Relaxed structures: Pt7SnSb2

Films of Pt7SnSb2 with (100) faces were cut to different thicknesses. Each has the bulk's composition, and bare surfaces. Indices refer to the conventional cell of the ordered crystal (I4/mmm). The in-plane lattice was held at the bulk's, and all atoms relaxed.

Pt7SnSb2 (I4/mmm), relaxed in PBEsol:
{"group": "I4/mmm", "cell": {"a": 3.953, "c": 22.856}, "sites": [["Pt", "2a", 0, 0, 0], ["Pt", "4d", 0, 0.5, 0.25], ["Pt", "8g", 0, 0.5, 0.0898], ["Sb", "4e", 0, 0, 0.1687], ["Sn", "2b", 0, 0, 0.5]]}

The (100) surface of Pt7SnSb2 (I4/mmm), 4.0 Å film, relaxed in r2SCAN:
20
Lattice="22.8692 0 0 0 3.9791 0 0 0 14.976" pbc="T T F"
Sn 0 1.99 4.557
Pt 1.458 0 5.383
Pt 21.411 0 5.383
Pt 11.435 1.99 6.547
Sb 3.224 0 7.283
Pt 6.611 0 7.283
Pt 16.258 0 7.283
Sb 19.645 0 7.283
Pt 1.384 1.99 7.301
Pt 21.485 1.99 7.301
Pt 10.051 0 7.675
Pt 12.819 0 7.675
Pt 4.824 1.99 7.693
Sb 8.21 1.99 7.692
Sb 14.659 1.99 7.692
Pt 18.045 1.99 7.693
Pt 0 0 8.429
Pt 9.976 1.99 9.593
Pt 12.893 1.99 9.593
Sn 11.435 0 10.419

The (100) surface of Pt7SnSb2 (I4/mmm), 4.0 Å film, relaxed in PBEsol:
20
Lattice="22.8545 0 0 0 3.9527 0 0 0 14.976" pbc="T T F"
Sn 0 1.976 4.531
Pt 1.451 0 5.377
Pt 21.404 0 5.377
Pt 11.427 1.976 6.605
Sb 3.224 0 7.268
Pt 6.594 0 7.289
Pt 16.261 0 7.289
Sb 19.631 0 7.268
Pt 1.382 1.976 7.267
Pt 21.472 1.976 7.267
Pt 10.045 0 7.709
Pt 12.809 0 7.709
Pt 4.834 1.976 7.687
Sb 8.203 1.976 7.708
Sb 14.651 1.976 7.708
Pt 18.021 1.976 7.687
Pt 0 0 8.371
Pt 9.976 1.976 9.599
Pt 12.878 1.976 9.599
Sn 11.427 0 10.445

The (100) surface of Pt7SnSb2 (I4/mmm), 5.9 Å film, relaxed in r2SCAN:
30
Lattice="22.8692 0 0 0 3.9791 0 0 0 16.952" pbc="T T F"
Sb 7.982 1.99 5.672
Sb 14.887 1.99 5.672
Sn 0 1.99 6.197
Pt 1.798 0 6.578
Pt 21.071 0 6.578
Pt 11.435 1.99 6.637
Pt 9.462 0 6.757
Pt 13.407 0 6.757
Pt 6.82 0 7.097
Pt 16.05 0 7.097
Pt 0 0 8.476
Sb 3.844 0 8.476
Sn 11.435 0 8.476
Sb 19.025 0 8.476
Pt 2.074 1.99 8.476
Pt 5.516 1.99 8.476
Pt 8.373 1.99 8.476
Pt 14.496 1.99 8.476
Pt 17.353 1.99 8.476
Pt 20.795 1.99 8.476
Pt 6.82 0 9.855
Pt 16.05 0 9.855
Pt 9.462 0 10.195
Pt 13.407 0 10.195
Pt 11.435 1.99 10.315
Pt 1.798 0 10.374
Pt 21.071 0 10.374
Sn 0 1.99 10.755
Sb 7.982 1.99 11.28
Sb 14.887 1.99 11.28

The (100) surface of Pt7SnSb2 (I4/mmm), 5.9 Å film, relaxed in PBEsol:
30
Lattice="22.8545 0 0 0 3.9527 0 0 0 16.952" pbc="T T F"
Sb 8.003 1.976 5.676
Sb 14.851 1.976 5.676
Sn 0 1.976 6.231
Pt 1.819 0 6.599
Pt 21.036 0 6.599
Pt 11.427 1.976 6.634
Pt 9.479 0 6.748
Pt 13.375 0 6.748
Pt 6.849 0 7.124
Pt 16.005 0 7.124
Pt 0 0 8.476
Sb 3.863 0 8.476
Sn 11.427 0 8.476
Sb 18.991 0 8.476
Pt 2.06 1.976 8.476
Pt 5.556 1.976 8.476
Pt 8.426 1.976 8.476
Pt 14.429 1.976 8.476
Pt 17.299 1.976 8.476
Pt 20.795 1.976 8.476
Pt 6.849 0 9.827
Pt 16.005 0 9.827
Pt 9.479 0 10.204
Pt 13.375 0 10.204
Pt 11.427 1.976 10.318
Pt 1.819 0 10.353
Pt 21.036 0 10.353
Sn 0 1.976 10.721
Sb 8.003 1.976 11.276
Sb 14.851 1.976 11.276

The (100) surface of Pt7SnSb2 (I4/mmm), 7.9 Å film, relaxed in r2SCAN:
40
Lattice="22.8692 0 0 0 3.9791 0 0 0 18.928" pbc="T T F"
Sn 0 1.99 6.023
Sb 7.775 1.99 6.29
Sb 15.094 1.99 6.29
Pt 1.642 0 6.558
Pt 9.445 0 6.623
Pt 13.424 0 6.623
Pt 21.228 0 6.558
Pt 6.199 0 6.723
Pt 16.67 0 6.723
Pt 11.435 1.99 6.719
Sb 3.946 0 8.154
Sb 18.923 0 8.154
Pt 2.154 1.99 8.378
Pt 20.715 1.99 8.378
Sn 11.435 0 8.489
Pt 5.915 1.99 8.531
Pt 16.954 1.99 8.531
Pt 9.118 1.99 8.595
Pt 13.752 1.99 8.595
Pt 0 0 8.734
Pt 11.435 1.99 10.194
Pt 2.317 0 10.333
Pt 20.552 0 10.333
Pt 5.52 0 10.397
Pt 17.349 0 10.397
Sn 0 1.99 10.439
Pt 9.281 0 10.55
Pt 13.588 0 10.55
Sb 7.489 1.99 10.774
Sb 15.381 1.99 10.774
Pt 0 0 12.208
Pt 5.236 1.99 12.205
Pt 17.634 1.99 12.205
Pt 1.989 1.99 12.305
Pt 20.88 1.99 12.305
Pt 9.793 1.99 12.37
Pt 13.076 1.99 12.37
Sb 3.66 0 12.638
Sb 19.21 0 12.638
Sn 11.435 0 12.904

The (100) surface of Pt7SnSb2 (I4/mmm), 7.9 Å film, relaxed in PBEsol:
40
Lattice="22.8545 0 0 0 3.9527 0 0 0 18.928" pbc="T T F"
Sn 0 1.976 6.073
Sb 7.806 1.976 6.293
Sb 15.048 1.976 6.293
Pt 1.676 0 6.548
Pt 21.178 0 6.548
Pt 9.458 0 6.685
Pt 13.397 0 6.685
Pt 6.241 0 6.756
Pt 16.614 0 6.756
Pt 11.427 1.976 6.761
Sb 3.961 0 8.145
Sb 18.893 0 8.145
Pt 2.139 1.976 8.365
Pt 20.716 1.976 8.365
Sn 11.427 0 8.547
Pt 5.941 1.976 8.539
Pt 16.914 1.976 8.539
Pt 9.124 1.976 8.629
Pt 13.73 1.976 8.629
Pt 0 0 8.674
Pt 2.303 0 10.299
Pt 20.551 0 10.299
Pt 11.427 1.976 10.254
Pt 5.486 0 10.389
Pt 17.368 0 10.389
Sn 0 1.976 10.381
Pt 9.288 0 10.563
Pt 13.566 0 10.563
Sb 7.466 1.976 10.783
Sb 15.388 1.976 10.783
Pt 0 0 12.166
Pt 1.969 1.976 12.242
Pt 5.186 1.976 12.172
Pt 17.668 1.976 12.172
Pt 20.885 1.976 12.242
Pt 9.751 1.976 12.38
Pt 13.104 1.976 12.38
Sb 3.621 0 12.635
Sb 19.233 0 12.635
Sn 11.427 0 12.855
